Relaxed structures: Ir2Cu3Al3

Biaxial strain was applied to Ir2Cu3Al3 in the (0001) plane. Positive strain is tensile. Indices refer to the conventional cell of the ordered crystal (P3m1). The atoms and the rest of the lattice relaxed, so that the only stress is the imposed one.

Ir2Cu3Al3 (P3m1), relaxed in LDA (SIESTA):
{"group": "P3m1", "cell": {"a": 4.12, "c": 7.529}, "sites": [["Al", "1a", 0, 0, 0.1868], ["Al", "1a", 0, 0, 0.7565], ["Al", "1c", "2/3", "1/3", 0.4266], ["Cu", "1b", "1/3", "2/3", 0.5993], ["Cu", "1b", "1/3", "2/3", 0.9279], ["Cu", "1c", "2/3", "1/3", 0.0855], ["Ir", "1b", "1/3", "2/3", 0.2659], ["Ir", "1c", "2/3", "1/3", 0.7515]]}

Ir2Cu3Al3 (P3m1), +0.5% biaxial strain in the (0001) plane, relaxed in r2SCAN (VASP):
{"group": "P3m1", "cell": {"a": 4.184, "c": 7.606}, "sites": [["Al", "1a", 0, 0, 0.1981], ["Al", "1a", 0, 0, 0.756], ["Al", "1c", "2/3", "1/3", 0.4232], ["Cu", "1b", "1/3", "2/3", 0.5985], ["Cu", "1b", "1/3", "2/3", 0.9255], ["Cu", "1c", "2/3", "1/3", 0.086], ["Ir", "1b", "1/3", "2/3", 0.2651], ["Ir", "1c", "2/3", "1/3", 0.7475]]}

Ir2Cu3Al3 (P3m1), +0.5% biaxial strain in the (0001) plane, relaxed in PBEsol (Quantum ESPRESSO) (doubtful):
{"group": "P3m1", "cell": {"a": 4.17, "c": 7.566}, "sites": [["Al", "1a", 0, 0, 0.1912], ["Al", "1a", 0, 0, 0.7532], ["Al", "1c", "2/3", "1/3", 0.4254], ["Cu", "1b", "1/3", "2/3", 0.5995], ["Cu", "1b", "1/3", "2/3", 0.9262], ["Cu", "1c", "2/3", "1/3", 0.0879], ["Ir", "1b", "1/3", "2/3", 0.2657], ["Ir", "1c", "2/3", "1/3", 0.7509]]}

Ir2Cu3Al3 (P3m1), +0.5% biaxial strain in the (0001) plane, relaxed in LDA (SIESTA):
{"group": "P3m1", "cell": {"a": 4.14, "c": 7.509}, "sites": [["Al", "1a", 0, 0, 0.1882], ["Al", "1a", 0, 0, 0.7547], ["Al", "1c", "2/3", "1/3", 0.4266], ["Cu", "1b", "1/3", "2/3", 0.5995], ["Cu", "1b", "1/3", "2/3", 0.9272], ["Cu", "1c", "2/3", "1/3", 0.0866], ["Ir", "1b", "1/3", "2/3", 0.2652], ["Ir", "1c", "2/3", "1/3", 0.7519]]}

Ir2Cu3Al3 (P3m1), +1% biaxial strain in the (0001) plane, relaxed in r2SCAN (VASP):
{"group": "P3m1", "cell": {"a": 4.205, "c": 7.588}, "sites": [["Al", "1a", 0, 0, 0.2001], ["Al", "1a", 0, 0, 0.7541], ["Al", "1c", "2/3", "1/3", 0.4234], ["Cu", "1b", "1/3", "2/3", 0.5985], ["Cu", "1b", "1/3", "2/3", 0.9246], ["Cu", "1c", "2/3", "1/3", 0.087], ["Ir", "1b", "1/3", "2/3", 0.2642], ["Ir", "1c", "2/3", "1/3", 0.7481]]}

Ir2Cu3Al3 (P3m1), +1% biaxial strain in the (0001) plane, relaxed in PBEsol (Quantum ESPRESSO) (doubtful):
{"group": "P3m1", "cell": {"a": 4.19, "c": 7.543}, "sites": [["Al", "1a", 0, 0, 0.1928], ["Al", "1a", 0, 0, 0.7519], ["Al", "1c", "2/3", "1/3", 0.4252], ["Cu", "1b", "1/3", "2/3", 0.5998], ["Cu", "1b", "1/3", "2/3", 0.9256], ["Cu", "1c", "2/3", "1/3", 0.0887], ["Ir", "1b", "1/3", "2/3", 0.2649], ["Ir", "1c", "2/3", "1/3", 0.7511]]}

Ir2Cu3Al3 (P3m1), +1% biaxial strain in the (0001) plane, relaxed in LDA (SIESTA):
{"group": "P3m1", "cell": {"a": 4.161, "c": 7.491}, "sites": [["Al", "1a", 0, 0, 0.1896], ["Al", "1a", 0, 0, 0.7538], ["Al", "1c", "2/3", "1/3", 0.4265], ["Cu", "1b", "1/3", "2/3", 0.5996], ["Cu", "1b", "1/3", "2/3", 0.9266], ["Cu", "1c", "2/3", "1/3", 0.0874], ["Ir", "1b", "1/3", "2/3", 0.2646], ["Ir", "1c", "2/3", "1/3", 0.752]]}

Ir2Cu3Al3 (P3m1), +1.5% biaxial strain in the (0001) plane, relaxed in r2SCAN (VASP):
{"group": "P3m1", "cell": {"a": 4.226, "c": 7.572}, "sites": [["Al", "1a", 0, 0, 0.2018], ["Al", "1a", 0, 0, 0.7529], ["Al", "1c", "2/3", "1/3", 0.4235], ["Cu", "1b", "1/3", "2/3", 0.5984], ["Cu", "1b", "1/3", "2/3", 0.9239], ["Cu", "1c", "2/3", "1/3", 0.0877], ["Ir", "1b", "1/3", "2/3", 0.2634], ["Ir", "1c", "2/3", "1/3", 0.7484]]}

Ir2Cu3Al3 (P3m1), +1.5% biaxial strain in the (0001) plane, relaxed in PBEsol (Quantum ESPRESSO) (doubtful):
{"group": "P3m1", "cell": {"a": 4.211, "c": 7.526}, "sites": [["Al", "1a", 0, 0, 0.1944], ["Al", "1a", 0, 0, 0.7511], ["Al", "1c", "2/3", "1/3", 0.4251], ["Cu", "1b", "1/3", "2/3", 0.5996], ["Cu", "1b", "1/3", "2/3", 0.9249], ["Cu", "1c", "2/3", "1/3", 0.0895], ["Ir", "1b", "1/3", "2/3", 0.2641], ["Ir", "1c", "2/3", "1/3", 0.7512]]}

Ir2Cu3Al3 (P3m1), +1.5% biaxial strain in the (0001) plane, relaxed in LDA (SIESTA):
{"group": "P3m1", "cell": {"a": 4.181, "c": 7.473}, "sites": [["Al", "1a", 0, 0, 0.191], ["Al", "1a", 0, 0, 0.7531], ["Al", "1c", "2/3", "1/3", 0.4264], ["Cu", "1b", "1/3", "2/3", 0.5996], ["Cu", "1b", "1/3", "2/3", 0.926], ["Cu", "1c", "2/3", "1/3", 0.0881], ["Ir", "1b", "1/3", "2/3", 0.2638], ["Ir", "1c", "2/3", "1/3", 0.7521]]}

Ir2Cu3Al3 (P3m1), +1.5% biaxial strain in the (0001) plane, other dimensions held, relaxed in r2SCAN (VASP):
{"group": "P3m1", "cell": {"a": 4.226, "c": 7.625}, "sites": [["Al", "1a", 0, 0, 0.202], ["Al", "1a", 0, 0, 0.7533], ["Al", "1c", "2/3", "1/3", 0.4238], ["Cu", "1b", "1/3", "2/3", 0.598], ["Cu", "1b", "1/3", "2/3", 0.924], ["Cu", "1c", "2/3", "1/3", 0.0874], ["Ir", "1b", "1/3", "2/3", 0.2635], ["Ir", "1c", "2/3", "1/3", 0.748]]}

Ir2Cu3Al3 (P3m1), +1.5% biaxial strain in the (0001) plane, other dimensions held, relaxed in PBEsol (Quantum ESPRESSO) (doubtful):
{"group": "P3m1", "cell": {"a": 4.211, "c": 7.585}, "sites": [["Al", "1a", 0, 0, 0.1948], ["Al", "1a", 0, 0, 0.7527], ["Al", "1c", "2/3", "1/3", 0.4252], ["Cu", "1b", "1/3", "2/3", 0.5992], ["Cu", "1b", "1/3", "2/3", 0.925], ["Cu", "1c", "2/3", "1/3", 0.0885], ["Ir", "1b", "1/3", "2/3", 0.2642], ["Ir", "1c", "2/3", "1/3", 0.7505]]}

Ir2Cu3Al3 (P3m1), +1.5% biaxial strain in the (0001) plane, other dimensions held, relaxed in LDA (SIESTA):
{"group": "P3m1", "cell": {"a": 4.181, "c": 7.531}, "sites": [["Al", "1a", 0, 0, 0.1914], ["Al", "1a", 0, 0, 0.7546], ["Al", "1c", "2/3", "1/3", 0.4265], ["Cu", "1b", "1/3", "2/3", 0.5991], ["Cu", "1b", "1/3", "2/3", 0.926], ["Cu", "1c", "2/3", "1/3", 0.087], ["Ir", "1b", "1/3", "2/3", 0.2638], ["Ir", "1c", "2/3", "1/3", 0.7515]]}
